Relaxed structures: CsRbI2

One point defect at a time was put into CsRbI2: Rb vacancy; I vacancy. The perfect cell has 28 atoms. Its lattice was held, and the atoms relaxed.

A neutral Rb vacancy in CsRbI2 (R-3m), 28-atom cell, spin-polarized, relaxed in PBE (GPAW):
{"group": "R-3", "cell": {"a": 14.332, "c": 26.607}, "sites": [["Cs", "3b", 0, 0, 0.5], ["Cs", "18f", 0.0536, 0.8191, 0.1615], ["I", "6c", 0, 0, 0.2533], ["I", "18f", 0.0476, 0.81, 0.4128], ["I", "18f", 0.0553, 0.7961, 0.9181], ["Rb", "18f", 0.0452, 0.8081, 0.6665]]}

A neutral I vacancy in CsRbI2 (R-3m), 28-atom cell, spin-polarized, relaxed in PBE (GPAW):
{"group": "R3", "cell": {"a": 14.332, "c": 26.607}, "sites": [["Cs", "3a", 0, 0, 0.2856], ["Cs", "9b", 0.0475, 0.8076, 0.9523], ["Cs", "9b", 0.1427, 0.4285, 0.2857], ["I", "3a", 0, 0, 0.5315], ["I", "9b", 0.0473, 0.8103, 0.1973], ["I", "9b", 0.0477, 0.8096, 0.7069], ["I", "9b", 0.1427, 0.4289, 0.5319], ["I", "9b", 0.1431, 0.4282, 0.04], ["Rb", "3a", 0, 0, 0.7863], ["Rb", "9b", 0.0479, 0.8097, 0.4525], ["Rb", "9b", 0.1421, 0.4277, 0.7856]]}
